Relaxed structures: Co3PtNi2

The outermost plane of Ni on both faces of a (100) film of Co3PtNi2 was replaced by Fe, Cu or Pd. The film has 18 atoms in its cell. They relaxed, at the in-plane lattice that an earlier step gave it.

A (100) film of Co3PtNi2, about 11 Å thick (on the ordered crystal's own axes), spin-polarized, relaxed in PBEsol:
18
Lattice="7.0236 0 0 0 2.5575 0 0 0 23.1377" pbc="T T F"
Ni 3.762 0 6.651
Co 6.73 0 6.673
Pt 1.74 1.279 7.568
Co 5.264 1.279 7.934
Co 3.494 0 9.036
Ni 0.026 0 9.071
Co 1.711 1.279 10.278
Ni 5.361 1.279 10.319
Co 0.035 0 11.569
Pt 3.547 0 11.569
Ni 1.734 1.279 12.819
Co 5.383 1.279 12.859
Ni 0.045 0 14.067
Co 3.601 0 14.102
Co 1.83 1.279 15.203
Pt 5.354 1.279 15.57
Co 0.365 0 16.465
Ni 3.333 0 16.487

A (100) film of Co3PtNi2, about 11 Å thick (on the ordered crystal's own axes), with Fe for the outermost Ni, spin-polarized, relaxed in PBEsol:
18
Lattice="7.0236 0 0 0 2.5575 0 0 0 22.8361" pbc="T T F"
Fe 3.79 0 6.502
Co 6.755 0 6.494
Pt 1.75 1.279 7.403
Co 5.287 1.279 7.771
Ni 0.026 0 8.934
Co 3.516 0 8.874
Co 1.707 1.279 10.12
Ni 5.362 1.279 10.171
Co 0.035 0 11.418
Pt 3.547 0 11.418
Ni 1.733 1.279 12.665
Co 5.387 1.279 12.716
Ni 0.045 0 13.902
Co 3.579 0 13.962
Co 1.808 1.279 15.065
Pt 5.345 1.279 15.433
Co 0.339 0 16.342
Fe 3.304 0 16.334

A (100) film of Co3PtNi2, about 11 Å thick (on the ordered crystal's own axes), with Cu for the outermost Ni, spin-polarized, relaxed in PBEsol:
18
Lattice="7.0236 0 0 0 2.5575 0 0 0 22.8361" pbc="T T F"
Cu 3.749 0 6.409
Co 6.739 0 6.516
Pt 1.734 1.279 7.438
Co 5.273 1.279 7.794
Ni 0.012 0 8.915
Co 3.509 0 8.894
Co 1.711 1.279 10.12
Ni 5.36 1.279 10.175
Co 0.035 0 11.418
Pt 3.547 0 11.418
Ni 1.734 1.279 12.661
Co 5.383 1.279 12.716
Ni 0.059 0 13.921
Co 3.585 0 13.942
Co 1.822 1.279 15.042
Pt 5.36 1.279 15.398
Co 0.355 0 16.32
Cu 3.346 0 16.427

A (100) film of Co3PtNi2, about 11 Å thick (on the ordered crystal's own axes), with Pd for the outermost Ni, spin-polarized, relaxed in PBEsol:
18
Lattice="7.0236 0 0 0 2.5575 0 0 0 22.8361" pbc="T T F"
Pd 3.825 0 6.277
Co 6.688 0 6.501
Pt 1.683 1.279 7.434
Co 5.292 1.279 7.843
Ni 0.018 0 8.933
Co 3.482 0 8.855
Co 1.723 1.279 10.12
Ni 5.362 1.279 10.19
Co 0.035 0 11.418
Pt 3.547 0 11.418
Ni 1.733 1.279 12.646
Co 5.372 1.279 12.716
Ni 0.053 0 13.903
Co 3.612 0 13.981
Co 1.802 1.279 14.993
Pt 5.412 1.279 15.403
Co 0.407 0 16.335
Pd 3.27 0 16.559
